Relaxed structures: ScBC

The outermost plane of Sc on both faces of a (11-20) film of ScBC was replaced by Li, Y or Hf. The film has 30 atoms in its cell. They relaxed, at the in-plane lattice that an earlier step gave it.

A (11-20) film of ScBC, about 7 Å thick, relaxed in PBEsol (GPAW):
30
Lattice="7.1875 0 0 0 5.0218 0 0 0 18.8044" pbc="T T F"
Sc 0 2.511 6.271
Sc 3.594 2.511 6.271
B 1.797 0.735 6.53
B 5.391 4.287 6.53
C 5.391 0.834 6.594
C 1.797 4.188 6.594
Sc 0 0 7.878
Sc 3.594 0 7.878
C 1.797 1.651 7.939
B 5.391 1.7 7.933
B 1.797 3.322 7.933
C 5.391 3.371 7.939
B 1.797 0.82 9.402
C 5.391 0.872 9.402
Sc 0 2.511 9.402
Sc 3.594 2.511 9.402
C 1.797 4.15 9.402
B 5.391 4.202 9.402
Sc 0 0 10.926
Sc 3.594 0 10.926
C 1.797 1.651 10.865
B 5.391 1.7 10.871
B 1.797 3.322 10.871
C 5.391 3.371 10.865
C 5.391 0.834 12.211
C 1.797 4.188 12.211
B 1.797 0.735 12.274
B 5.391 4.287 12.274
Sc 0 2.511 12.534
Sc 3.594 2.511 12.534

A (11-20) film of ScBC, about 7 Å thick, with Li for the outermost Sc, relaxed in PBEsol (GPAW):
30
Lattice="7.1875 0 0 0 5.0218 0 0 0 19.2633" pbc="T T F"
Li 0 2.511 6.539
Li 3.594 2.511 6.539
B 1.797 0.706 6.928
C 5.391 0.733 6.913
C 1.797 4.289 6.913
B 5.391 4.315 6.928
Sc 0 0 8.145
Sc 3.594 0 8.145
C 1.797 1.683 8.173
B 5.391 1.699 8.154
B 1.797 3.322 8.154
C 5.391 3.338 8.173
B 1.797 0.823 9.632
C 5.391 0.875 9.632
Sc 0 2.511 9.632
Sc 3.594 2.511 9.632
C 1.797 4.147 9.632
B 5.391 4.199 9.632
Sc 0 0 11.118
Sc 3.594 0 11.118
C 1.797 1.683 11.091
B 5.391 1.699 11.109
B 1.797 3.322 11.109
C 5.391 3.338 11.091
B 1.797 0.706 12.336
C 5.391 0.733 12.35
C 1.797 4.289 12.35
B 5.391 4.315 12.336
Li 0 2.511 12.724
Li 3.594 2.511 12.724

A (11-20) film of ScBC, about 7 Å thick, with Y for the outermost Sc, relaxed in PBEsol (GPAW):
30
Lattice="7.1875 0 0 0 5.0218 0 0 0 19.2633" pbc="T T F"
Y 0 2.511 6.312
Y 3.594 2.511 6.312
B 1.797 0.712 6.749
B 5.391 4.31 6.749
C 5.391 0.836 6.825
C 1.797 4.186 6.825
Sc 0 0 8.139
Sc 3.594 0 8.139
C 1.797 1.64 8.165
B 5.391 1.704 8.164
B 1.797 3.318 8.164
C 5.391 3.381 8.165
B 1.797 0.819 9.632
C 5.391 0.879 9.632
Sc 0 2.511 9.632
Sc 3.594 2.511 9.632
C 1.797 4.143 9.632
B 5.391 4.202 9.632
Sc 0 0 11.125
Sc 3.594 0 11.125
C 1.797 1.64 11.098
B 5.391 1.704 11.099
B 1.797 3.318 11.099
C 5.391 3.381 11.098
C 5.391 0.836 12.439
C 1.797 4.186 12.439
B 1.797 0.712 12.514
B 5.391 4.31 12.514
Y 0 2.511 12.952
Y 3.594 2.511 12.952

A (11-20) film of ScBC, about 7 Å thick, with Hf for the outermost Sc, relaxed in PBEsol (GPAW):
30
Lattice="7.1875 0 0 0 5.0218 0 0 0 19.2633" pbc="T T F"
Hf 0 2.511 6.578
Hf 3.594 2.511 6.578
B 1.797 0.769 6.701
B 5.391 4.253 6.701
C 5.391 0.856 6.792
C 1.797 4.166 6.792
Sc 0 0 8.083
Sc 3.594 0 8.083
C 1.797 1.653 8.172
B 5.391 1.687 8.173
B 1.797 3.335 8.173
C 5.391 3.369 8.172
B 1.797 0.83 9.632
C 5.391 0.865 9.632
Sc 0 2.511 9.632
Sc 3.594 2.511 9.632
C 1.797 4.157 9.632
B 5.391 4.191 9.632
C 1.797 1.653 11.091
B 5.391 1.687 11.09
B 1.797 3.335 11.09
C 5.391 3.369 11.091
Sc 0 0 11.18
Sc 3.594 0 11.18
C 5.391 0.856 12.471
C 1.797 4.166 12.471
B 1.797 0.769 12.562
B 5.391 4.253 12.562
Hf 0 2.511 12.685
Hf 3.594 2.511 12.685
